Relaxed structures: W3Mo

The amount of Zr in W3Mo was varied, by putting it in place of one W atom (site 4 of 4) in cells of 32, 16 and 8 atoms. In each cell the atoms and the lattice relaxed.

W3Mo (Cmmm), relaxed in PBEsol (VASP):
{"group": "Cmmm", "cell": {"a": 3.149, "b": 4.462, "c": 17.802}, "sites": [["Mo", "4k", 0, 0, 0.1245], ["W", "2b", 0, 0.5, 0], ["W", "2c", 0, 0.5, 0.5], ["W", "4k", 0, 0, 0.3745], ["W", "4l", 0, 0.5, 0.2492]]}

W3Mo (Cmmm), relaxed in PBE (Quantum ESPRESSO):
{"group": "Cmmm", "cell": {"a": 3.175, "b": 4.502, "c": 17.943}, "sites": [["Mo", "4k", 0, 0, 0.1245], ["W", "2b", 0, 0.5, 0], ["W", "2c", 0, 0.5, 0.5], ["W", "4k", 0, 0, 0.3745], ["W", "4l", 0, 0.5, 0.2491]]}

W3Mo (Cmmm), relaxed in revTPSS (VASP):
{"group": "Cmmm", "cell": {"a": 3.14, "b": 4.448, "c": 17.768}, "sites": [["Mo", "4k", 0, 0, 0.1251], ["W", "2b", 0, 0.5, 0], ["W", "2c", 0, 0.5, 0.5], ["W", "4k", 0, 0, 0.3751], ["W", "4l", 0, 0.5, 0.2504]]}

Zr substituting for W (site 4 of 4) in W3Mo (Cmmm), 4.17% Zr, relaxed in PBEsol (VASP):
{"group": "Fmmm", "cell": {"a": 6.314, "b": 8.936, "c": 35.702}, "sites": [["Mo", "16m", 0, 0.2495, 0.4371], ["Mo", "16n", 0.2473, 0, 0.4364], ["W", "4b", 0, 0, 0.5], ["W", "8e", 0.25, 0.25, 0], ["W", "8f", 0.25, 0.25, 0.25], ["W", "8i", 0, 0, 0.1251], ["W", "8i", 0, 0, 0.2499], ["W", "8i", 0, 0, 0.3752], ["W", "16j", 0.25, 0.25, 0.1251], ["W", "16m", 0, 0.2495, 0.3125], ["W", "16n", 0.2498, 0, 0.1875], ["Zr", "4a", 0, 0, 0]]}

Zr substituting for W (site 4 of 4) in W3Mo (Cmmm), 8.33% Zr, relaxed in PBEsol (VASP):
16
Lattice="3.1624 0 0 0 -4.4878 0 -1.5812 2.2439 -17.9008" pbc="T T T"
Mo 1.581 -2.244 -15.562
Mo 0 0 -15.627
W 0 -2.244 -13.407
W 1.581 0 -13.39
W 1.581 -2.244 -11.17
W 0 0 -11.183
W 0 -2.244 -8.957
W 1.581 0 -8.944
W 1.581 -2.244 -6.718
W 0 0 -6.731
W 0 -2.244 -4.51
W 1.581 0 -4.493
Mo 1.581 -2.244 -2.274
Mo 0 0 -2.339
W 0 -2.244 0
Zr 1.581 0 0

Zr substituting for W (site 4 of 4) in W3Mo (Cmmm), 16.7% Zr, relaxed in PBEsol (VASP):
8
Lattice="1.5841 -2.2635 0 1.5841 2.2635 0 0 0 18.0084" pbc="T T T"
Zr 1.584 0 0
Mo 0 0 2.417
W 1.584 0 4.582
W 0 0 6.791
W 1.584 0 9.004
W 0 0 11.218
W 1.584 0 13.426
Mo 0 0 15.592

Zr substituting for W (site 4 of 4) in W3Mo (Cmmm), 16.7% Zr, relaxed in PBE (Quantum ESPRESSO):
8
Lattice="1.5982 -2.2834 0 1.5982 2.2834 0 0 0 18.1743" pbc="T T T"
Zr 1.598 0 0
Mo 0 0 2.445
W 1.598 0 4.628
W 0 0 6.856
W 1.598 0 9.087
W 0 0 11.319
W 1.598 0 13.546
Mo 0 0 15.729
